Relaxed structures: Ta2NbC3

One point defect at a time was put into Ta2NbC3: C vacancy (next to 1 Nb and 5 Ta); Nb vacancy; O interstitial. The perfect cell has 30 atoms. Its lattice was held, and the atoms relaxed.

A neutral C vacancy (next to 1 Nb and 5 Ta) in Ta2NbC3 (I4/mmm), 30-atom cell, relaxed in PBEsol (VASP):
{"group": "I4", "cell": {"a": 7.027, "c": 13.347}, "sites": [["C", "2a", 0, 0, 0.2998], ["C", "2a", 0, 0, 0.6331], ["C", "8c", 0.1005, 0.6987, 0.4676], ["C", "8c", 0.1008, 0.7014, 0.1316], ["C", "8c", 0.1012, 0.7011, 0.8005], ["Nb", "2a", 0, 0, 0.7959], ["Nb", "8c", 0.1014, 0.6959, 0.2994], ["Ta", "2a", 0, 0, 0.1405], ["Ta", "2a", 0, 0, 0.4643], ["Ta", "8c", 0.1013, 0.6972, 0.6352], ["Ta", "8c", 0.1073, 0.6905, 0.9653]]}

A neutral Nb vacancy in Ta2NbC3 (I4/mmm), 30-atom cell, relaxed in PBEsol (VASP):
{"group": "I4/m", "cell": {"a": 7.027, "c": 13.347}, "sites": [["C", "2b", 0, 0, 0.5], ["C", "4e", 0, 0, 0.1699], ["C", "8h", 0.0992, 0.6962, 0], ["C", "16i", 0.0996, 0.7008, 0.3326], ["Nb", "8h", 0.1161, 0.6973, 0.5], ["Ta", "4e", 0, 0, 0.3392], ["Ta", "16i", 0.0957, 0.7048, 0.163]]}

A neutral O interstitial in Ta2NbC3 (I4/mmm), 30-atom cell, relaxed in PBEsol (VASP):
31
Lattice="-6.2848 3.1424 0 3.1424 6.2848 0 1.5712 -4.7136 -6.6737" pbc="T T T"
O -0.791 -3.147 -6.068
Ta 0.006 -0.062 -4.47
Ta -3.139 0.02 -4.459
C -1.553 1.57 -4.493
Ta -3.15 3.171 -4.499
Ta -0.004 3.151 -4.479
C -1.555 4.723 -4.459
C 1.594 -1.572 -4.447
C -1.58 -1.548 -4.414
C 1.558 1.534 -4.419
Ta 3.248 3.147 -4.253
C 0.031 -0.014 -2.278
Ta -1.506 1.589 -2.335
C -3.116 3.142 -2.274
C 0.032 3.15 -2.281
C 0.031 6.289 -2.251
Ta -4.634 1.593 -2.168
Ta 1.564 1.562 -2.226
Ta -1.56 4.666 -2.209
Ta 1.563 4.737 -2.193
C -3.113 6.3 -2.211
C -1.308 1.576 -0.233
Nb -6.191 3.111 -0.063
Nb 0.13 3.144 -0.064
Nb -3.195 3.308 -0.063
C -4.695 4.723 -0.004
C -1.568 4.671 -0.011
C 1.613 4.777 -0.011
Nb -0.109 6.123 -0.048
Nb -3.175 6.308 -0.021
C -1.567 7.817 -0.006
